Relaxed structures: MgCdSn2O6

One point defect at a time was put into MgCdSn2O6: Mg vacancy; Mg-on-Cd antisite; Li interstitial. The perfect cell has 40 atoms. Its lattice was held, and the atoms relaxed.

A neutral Li interstitial in MgCdSn2O6 (R3), 40-atom cell, relaxed in PBE (VASP):
{"group": "R3", "cell": {"a": 10.91, "c": 14.646}, "sites": [["Cd", "3a", 0, 0, 0.8847], ["Cd", "9b", 0.1646, 0.8298, 0.2033], ["Li", "3a", 0, 0, 0.5038], ["Mg", "3a", 0, 0, 0.1337], ["Mg", "9b", 0.0014, 0.4994, 0.1433], ["O", "9b", 0.0019, 0.1603, 0.7513], ["O", "9b", 0.0131, 0.6739, 0.0749], ["O", "9b", 0.0138, 0.1776, 0.0739], ["O", "9b", 0.0307, 0.3495, 0.5855], ["O", "9b", 0.0321, 0.8633, 0.5861], ["O", "9b", 0.1429, 0.6819, 0.5833], ["O", "9b", 0.1577, 0.132, 0.2421], ["O", "9b", 0.1686, 0.0096, 0.4097], ["Sn", "3a", 0, 0, 0.3336], ["Sn", "3a", 0, 0, 0.6731], ["Sn", "9b", 0.0007, 0.5008, 0.3513], ["Sn", "9b", 0.1671, 0.3347, 0.9856]]}
